Mn4Ir2Co (R-3m)

Mn4Ir2Co was modelled from Ti4Ir2Co (R-3m) by replacing Ti by Mn.

Method
The geometry is from r2SCAN (VASP, 500 eV cutoff) under symmetry constraints. Values from PBEsol (VASP) and the machine-learned potential PET-OMat-S follow a separate relaxation.

Computing times, on virtual CPUs of a shared Intel Xeon server
Method | k-points | One run
r2SCAN (VASP) | 10×10×10 | not given
PBEsol (VASP) | 10×10×10 | not given
PET-OMat-S | n/a | under 1 s on 1 CPU
PBEsol+DMFT (w2dynamics) | 10×10×10 | 15 min on 8 CPUs
One run is the wall time to compute the 7-atom cell from scratch, at fixed geometry with those k-points, plus any analysis of its bands, orbitals and charges, which differs between methods. DMFT's k-points and times are for primitive cells, which can have fewer atoms, and one run covers its bands and all the iterations of its loop.

r2SCAN tends to overstate a metal's moments. The formation energy's elemental references include antiferromagnetic fcc Mn. The density of states is a broadened average over interpolated bands, and can be 20% or more from the value at the Fermi level itself. The spins were started parallel, and another order may lie lower.

Structure
data_Mn4Ir2Co
_symmetry_space_group_name_H-M 'R-3m'
_symmetry_Int_Tables_number 166
_cell_length_a 4.195
_cell_length_b 4.195
_cell_length_c 20.316
_cell_angle_alpha 90
_cell_angle_beta 90
_cell_angle_gamma 120
loop_
_atom_site_label
_atom_site_fract_x
_atom_site_fract_y
_atom_site_fract_z
Mn1 0 0 0.1279
Mn2 0 0 0.3799
Co1 0 0 0
Ir1 0 0 0.2541

Stability
At 0 K, PET-OMat-S finds no imaginary vibration in a supercell of 28 atoms.

Properties
Property | r2SCAN | PBEsol | PET-OMat-S
Formation energy (eV/atom) | −0.054 | 0.237 | 0.069
Spin moment per atom (μB) | 2.25 | 1.88 | n/a
Volume per atom (Å³) | 14.74 | 13.74 | 14.73
Bulk modulus (GPa) | n/a | n/a | 137
Density of states at E_F (states/eV per atom) | 1.20 | 1.14 | n/a

It has no band gap in r2SCAN, and the states at the Fermi level are mainly Mn d and Ir d. Dynamical mean-field theory (PBEsol+DMFT in w2dynamics; U = 7.3 eV and J = 0.88 eV on Co d; U = 6 eV and J = 0.76 eV on Mn d) describes the paramagnet at 600 K. Such results depend on U and J. The paramagnet is a bad metal, in which d electrons of Mn scatter too strongly to form quasiparticles, so it has no mass enhancement. It has unscreened d moments of up to 3.9 μB.